Relaxed structures: Nb2S3Te

Sheets with different numbers of (001) layers were taken from layered Nb2S3Te, stacked as in the bulk. Indices refer to the conventional cell of the ordered crystal (Pmn21). Each sheet stands free in vacuum, and its atoms and in-plane lattice relaxed.

A sheet of Nb2S3Te (Pmn21), 1 layer, relaxed in PBE+D3(BJ):
6
Lattice="3.3066 0 0 0 5.9164 0 0 0 16.6388" pbc="T T F"
Te 1.653 0.363 6.5
S 0 3.291 6.963
Nb 1.653 2.376 8.522
Nb 0 5.154 8.565
S 1.653 0.34 9.983
S 0 3.276 10.126

A sheet of Nb2S3Te (Pmn21), 2 layers, relaxed in PBE+D3(BJ):
12
Lattice="3.2923 0 0 0 5.9081 0 0 0 23.0205" pbc="T T F"
Te 1.646 0.397 6.481
S 0 3.305 6.953
Nb 1.646 2.396 8.525
Nb 0 5.169 8.54
S 1.646 0.362 9.971
S 0 3.309 10.126
Te 0 5.522 12.896
S 1.646 2.593 13.345
Nb 0 3.507 14.909
Nb 1.646 0.738 14.96
S 0 5.538 16.381
S 1.646 2.612 16.52

A sheet of Nb2S3Te (Pmn21), 3 layers, relaxed in PBE+D3(BJ):
18
Lattice="3.2877 0 0 0 5.9043 0 0 0 29.4021" pbc="T T F"
Te 1.644 0.382 6.471
S 0 3.289 6.945
Nb 1.644 2.378 8.518
Nb 0 5.151 8.532
S 1.644 0.347 9.967
S 0 3.292 10.119
Te 0 5.5 12.885
S 1.644 2.587 13.337
Nb 1.644 0.731 14.936
Nb 0 3.495 14.913
S 0 5.526 16.366
S 1.644 2.589 16.519
Te 1.644 0.385 19.281
S 0 3.313 19.732
Nb 1.644 2.398 21.297
Nb 0 5.167 21.347
S 1.644 0.37 22.772
S 0 3.295 22.908

A sheet of Nb2S3Te (Pmn21), 4 layers, relaxed in PBE+D3(BJ):
24
Lattice="3.286 0 0 0 5.9024 0 0 0 35.7837" pbc="T T F"
Te 1.643 0.387 6.47
S 0 3.293 6.944
Nb 1.643 2.382 8.517
Nb 0 5.154 8.532
S 1.643 0.352 9.966
S 0 3.296 10.12
Te 0 5.518 12.882
S 1.643 2.607 13.334
Nb 1.643 0.751 14.933
Nb 0 3.514 14.911
S 0 5.545 16.363
S 1.643 2.609 16.517
Te 1.643 0.389 19.267
S 0 3.301 19.72
Nb 1.643 2.393 21.296
Nb 0 5.156 21.318
S 1.643 0.363 22.748
S 0 3.299 22.903
Te 0 5.522 25.663
S 1.643 2.595 26.114
Nb 1.643 0.741 27.729
Nb 0 3.511 27.68
S 0 5.538 29.156
S 1.643 2.613 29.291
